Trigonal CuNbP2 from first principles

This crystal was derived from AgTaN2 (R-3m; itself made from NaNbN2 by substitution) by replacing N by P, then replacing Ta by Nb, then replacing Ag by Cu.

Structure relaxed by PBEsol in the program VASP. Relaxed separately: the machine-learned potential PET-MAD-S 1.6.

Computing times, on virtual CPUs of a shared server
Method | k-points | One run
PBEsol (VASP) | 14×14×14 | 4.7 min on 2 CPUs
PET-MAD-S 1.6 | n/a | under 1 s on 1 CPU
One run is the wall time to compute the 4-atom cell from scratch, at fixed geometry with those k-points, plus any analysis of its bands, orbitals and charges, which differs between methods.

A machine-learned potential finds that this structure, once disturbed, distorts and gains at least 148 meV per atom. The density of states is a broadened average over interpolated bands, and can be 20% or more from the value at the Fermi level itself. The formation energy's elemental references include orthorhombic P. The Fermi velocity is from interpolated bands, which at times puts it 10 to 20% too low.

Formation energy (eV/atom): PBEsol gives −0.218, PET-MAD-S 1.6 gives −0.256
Volume per atom (Å³): PBEsol gives 14.64, PET-MAD-S 1.6 gives 15.53
Density of states at E_F (states/eV per atom): PBEsol gives 0.38
Mean Fermi velocity (10⁵ m/s): PBEsol gives 4.6

It has no band gap in PBEsol, and the states at the Fermi level are mainly Nb d and P p.

At 0 K, PET-MAD-S 1.6 finds almost no stiffness against one strain.

The crystal is trigonal (R-3m). Its primitive cell in JSON:
{"lattice_angstrom": [[-3.0953, 0.0, 0.0], [1.5476, -2.6806, 0.0], [1.5476, 0.8935, 7.0585]], "species": ["P", "P", "Cu", "Nb"], "fractional": [[0.5048, 0.7524, 0.2572], [0.4952, 0.2476, 0.7428], [0.0, 0.5, 0.5], [0.0, 0.0, 0.0]]}